Relaxed structures: PdPtSi2

Biaxial strain was applied to PdPtSi2 in the (001) plane. Positive strain is tensile. Indices refer to the conventional cell of the ordered crystal (Pmn21). The atoms and the rest of the lattice relaxed, so that the only stress is the imposed one.

PdPtSi2 (Pmn21), +1% biaxial strain in the (001) plane, relaxed in r2SCAN (VASP):
{"group": "Pmn2_1", "cell": {"a": 3.599, "b": 5.635, "c": 5.955}, "sites": [["Pd", "2a", 0, 0.7488, 0.807], ["Pt", "2a", 0, 0.2472, 0.6932], ["Si", "2a", 0, 0.4326, 0.081], ["Si", "2a", 0, 0.9255, 0.4188]]}

PdPtSi2 (Pmn21), +1% biaxial strain in the (001) plane, relaxed in PBE (VASP):
{"group": "Pmn2_1", "cell": {"a": 3.616, "b": 5.676, "c": 5.988}, "sites": [["Pd", "2a", 0, 0.7503, 0.8072], ["Pt", "2a", 0, 0.2484, 0.6929], ["Si", "2a", 0, 0.4334, 0.0818], ["Si", "2a", 0, 0.9264, 0.4181]]}

PdPtSi2 (Pmn21), +2% biaxial strain in the (001) plane, relaxed in r2SCAN (VASP):
{"group": "Pmn2_1", "cell": {"a": 3.635, "b": 5.691, "c": 5.9}, "sites": [["Pd", "2a", 0, 0.7474, 0.8068], ["Pt", "2a", 0, 0.2456, 0.6936], ["Si", "2a", 0, 0.4332, 0.0828], ["Si", "2a", 0, 0.9259, 0.4169]]}

PdPtSi2 (Pmn21), +2% biaxial strain in the (001) plane, relaxed in PBE (VASP):
{"group": "Pmn2_1", "cell": {"a": 3.651, "b": 5.732, "c": 5.93}, "sites": [["Pd", "2a", 0, 0.7492, 0.8069], ["Pt", "2a", 0, 0.247, 0.6933], ["Si", "2a", 0, 0.4341, 0.0838], ["Si", "2a", 0, 0.9269, 0.416]]}

PdPtSi2 (Pmn21), +3% biaxial strain in the (001) plane, relaxed in r2SCAN (VASP):
{"group": "Pmn2_1", "cell": {"a": 3.671, "b": 5.747, "c": 5.847}, "sites": [["Pd", "2a", 0, 0.7458, 0.8066], ["Pt", "2a", 0, 0.2438, 0.694], ["Si", "2a", 0, 0.4335, 0.0844], ["Si", "2a", 0, 0.9261, 0.415]]}

PdPtSi2 (Pmn21), +3% biaxial strain in the (001) plane, relaxed in PBE (VASP):
{"group": "Pmn2_1", "cell": {"a": 3.687, "b": 5.788, "c": 5.875}, "sites": [["Pd", "2a", 0, 0.7479, 0.8066], ["Pt", "2a", 0, 0.2454, 0.6938], ["Si", "2a", 0, 0.4346, 0.0855], ["Si", "2a", 0, 0.9273, 0.414]]}

PdPtSi2 (Pmn21), +3% biaxial strain in the (001) plane, other dimensions held, relaxed in r2SCAN (VASP):
{"group": "Pmn2_1", "cell": {"a": 3.671, "b": 5.747, "c": 6.014}, "sites": [["Pd", "2a", 0, 0.7434, 0.805], ["Pt", "2a", 0, 0.2413, 0.6955], ["Si", "2a", 0, 0.4357, 0.0816], ["Si", "2a", 0, 0.9272, 0.4179]]}

PdPtSi2 (Pmn21), +3% biaxial strain in the (001) plane, other dimensions held, relaxed in PBE (VASP):
{"group": "Pmn2_1", "cell": {"a": 3.687, "b": 5.788, "c": 6.049}, "sites": [["Pd", "2a", 0, 0.7452, 0.8051], ["Pt", "2a", 0, 0.2426, 0.6953], ["Si", "2a", 0, 0.4369, 0.0826], ["Si", "2a", 0, 0.9284, 0.417]]}
